Relaxed structures: GaN

In GaN, a fraction x of the N atoms was replaced by P. Every composition used one cell of 8 atoms with 4 of these sites, and the atoms and the lattice relaxed.

Ga4PN3 (Pm-3m), unstable to distortion according to a learned potential, relaxed in r2SCAN (our DFT code):
{"group": "Pm-3m", "cell": {"a": 4.504}, "sites": [["Ga", "1a", 0, 0, 0], ["Ga", "3c", 0, 0.5, 0.5], ["N", "3d", 0, 0, 0.5], ["P", "1b", 0.5, 0.5, 0.5]]}

Ga4PN3 (Pm-3m), unstable to distortion according to a learned potential, relaxed in PBEsol (our DFT code):
{"group": "Pm-3m", "cell": {"a": 4.504}, "sites": [["Ga", "1a", 0, 0, 0], ["Ga", "3c", 0, 0.5, 0.5], ["N", "3d", 0, 0, 0.5], ["P", "1b", 0.5, 0.5, 0.5]]}

Ga4PN3 (Pm-3m), unstable to distortion according to a learned potential, relaxed in r2SCAN+SOC (our DFT code):
{"group": "Pm-3m", "cell": {"a": 4.504}, "sites": [["Ga", "1a", 0, 0, 0], ["Ga", "3c", 0, 0.5, 0.5], ["N", "3d", 0, 0, 0.5], ["P", "1b", 0.5, 0.5, 0.5]]}

Ga4PN3 (Pm-3m), unstable to distortion according to a learned potential, relaxed in HSE06 (our DFT code):
{"group": "Pm-3m", "cell": {"a": 4.494}, "sites": [["Ga", "1a", 0, 0, 0], ["Ga", "3c", 0, 0.5, 0.5], ["N", "3d", 0, 0, 0.5], ["P", "1b", 0.5, 0.5, 0.5]]}

Ga2PN (P4/mmm), relaxed in r2SCAN (our DFT code):
{"group": "P4/mmm", "cell": {"a": 3.357, "c": 4.73}, "sites": [["Ga", "1a", 0, 0, 0], ["Ga", "1d", 0.5, 0.5, 0.5], ["N", "1c", 0.5, 0.5, 0], ["P", "1b", 0, 0, 0.5]]}

Ga2PN (P4/mmm), relaxed in GAM (VASP):
{"group": "P4/mmm", "cell": {"a": 3.397, "c": 4.789}, "sites": [["Ga", "1a", 0, 0, 0], ["Ga", "1d", 0.5, 0.5, 0.5], ["N", "1c", 0.5, 0.5, 0], ["P", "1b", 0, 0, 0.5]]}

Ga2PN (P4/mmm), relaxed in r2SCAN+SOC (our DFT code):
{"group": "P4/mmm", "cell": {"a": 3.357, "c": 4.729}, "sites": [["Ga", "1a", 0, 0, 0], ["Ga", "1d", 0.5, 0.5, 0.5], ["N", "1c", 0.5, 0.5, 0], ["P", "1b", 0, 0, 0.5]]}

Ga2PN (P4/mmm), relaxed in HSE06 (our DFT code):
{"group": "P4/mmm", "cell": {"a": 3.342, "c": 4.745}, "sites": [["Ga", "1a", 0, 0, 0], ["Ga", "1d", 0.5, 0.5, 0.5], ["N", "1c", 0.5, 0.5, 0], ["P", "1b", 0, 0, 0.5]]}

Ga2PN (P4/mmm), relaxed in HISS (our DFT code):
{"group": "P4/mmm", "cell": {"a": 3.316, "c": 4.71}, "sites": [["Ga", "1a", 0, 0, 0], ["Ga", "1d", 0.5, 0.5, 0.5], ["N", "1c", 0.5, 0.5, 0], ["P", "1b", 0, 0, 0.5]]}

Ga2PN (P4/mmm), relaxed in LDA (SIESTA):
{"group": "P4/mmm", "cell": {"a": 3.337, "c": 4.699}, "sites": [["Ga", "1a", 0, 0, 0], ["Ga", "1d", 0.5, 0.5, 0.5], ["N", "1c", 0.5, 0.5, 0], ["P", "1b", 0, 0, 0.5]]}

Ga4P3N (Pm-3m), unstable to distortion according to a learned potential, relaxed in r2SCAN+SOC (our DFT code):
{"group": "Pm-3m", "cell": {"a": 4.944}, "sites": [["Ga", "1b", 0.5, 0.5, 0.5], ["Ga", "3d", 0, 0, 0.5], ["N", "1a", 0, 0, 0], ["P", "3c", 0, 0.5, 0.5]]}

Ga4P3N (Pm-3m), unstable to distortion according to a learned potential, relaxed in HSE06 (our DFT code):
{"group": "Pm-3m", "cell": {"a": 4.937}, "sites": [["Ga", "1b", 0.5, 0.5, 0.5], ["Ga", "3d", 0, 0, 0.5], ["N", "1a", 0, 0, 0], ["P", "3c", 0, 0.5, 0.5]]}
